Computed properties of MgHfIrTl (F-43m)

MgHfIrTl was derived from MgZrIrAl (F-43m) by replacing Zr by Hf, then replacing Al by Tl.

r2SCAN: meta-GGA DFT (our DFT code), gave the structure
HSE06: hybrid DFT (VASP), relaxed for itself
PBEsol: plane-wave DFT (VASP), relaxed for itself

Computing times, on virtual CPUs of a shared AMD EPYC server
Method | k-points | One run
r2SCAN (our DFT code) | 8×8×8 | 20 s on 1 CPU
PBEsol (VASP) | 8×8×8 | not given
TM (VASP) | 8×8×8 | not given
rSCAN (GPAW) | 8×8×8 | not given
DD-r2SCANH (our DFT code) | 5×5×5 | 46 s on 1 CPU
HSE06 (VASP) | 4×4×4 | not given
RPA@r2SCAN (VASP) | n/a | not given
One run is the wall time to compute the 4-atom cell from scratch, at fixed geometry with those k-points, plus any analysis of its bands, orbitals and charges, which differs between methods. One run of DD-r2SCANH (our DFT code) leaves out the run for its permittivity. Semilocal runs correct the energies, forces and stresses of HSE06 (VASP) for a coarse k-mesh, and a single run's time leaves them out. The RPA's time for a cell covers about twenty starts of its program, on the primitive cell and several k-meshes, which count as one run.

Spin-orbit coupling is left out of the properties listed below, though the crystal holds Ir and Tl. The HSE06 k-mesh is coarse, which can put its gap about 0.05 eV off.

The crystal is cubic (F-43m). Its primitive cell in POSCAR format:
MgHfIrTl
1.0
0 3.3051 3.3051
3.3051 0 3.3051
3.3051 3.3051 0
Mg Tl Hf Ir
1 1 1 1
Direct
0 0 0
0.25 0.25 0.25
0.75 0.75 0.75
0.5 0.5 0.5

At 0 K, r2SCAN finds no imaginary vibration at the zone centre, though the machine-learned potential PET-OMAD-S finds a vibration that is very soft or unstable. The RPA's numerical error is about 5 meV per atom in a crystal with a clear gap and 15 in one without, or at times three times that, so it doesn't resolve smaller differences. In RPA@r2SCAN (VASP), at the r2SCAN geometry, this crystal's formation energy from the elements is −0.234 eV/atom.

Property | Method and value
Band gap (eV) | r2SCAN gives 0.83, HSE06 gives 1.08, PBEsol gives 0.70
Formation energy (eV/atom) | r2SCAN gives −0.250, HSE06 gives −0.338, PBEsol gives −0.235
Volume per atom (Å³) | r2SCAN gives 18.05, HSE06 gives 17.88, PBEsol gives 17.76
Bulk modulus (GPa) | HSE06 gives 146, PBEsol gives 144
Harmonic-mean electron mass (m_e) | r2SCAN gives 1.032, HSE06 gives 0.874, PBEsol gives 1.040
Harmonic-mean hole mass (m_e) | r2SCAN gives 0.46, HSE06 gives 0.46, PBEsol gives 0.47

In r2SCAN the gap is indirect; the valence edge is mainly Ir d and Hf d; the conduction edge is mainly Ir d and Hf d.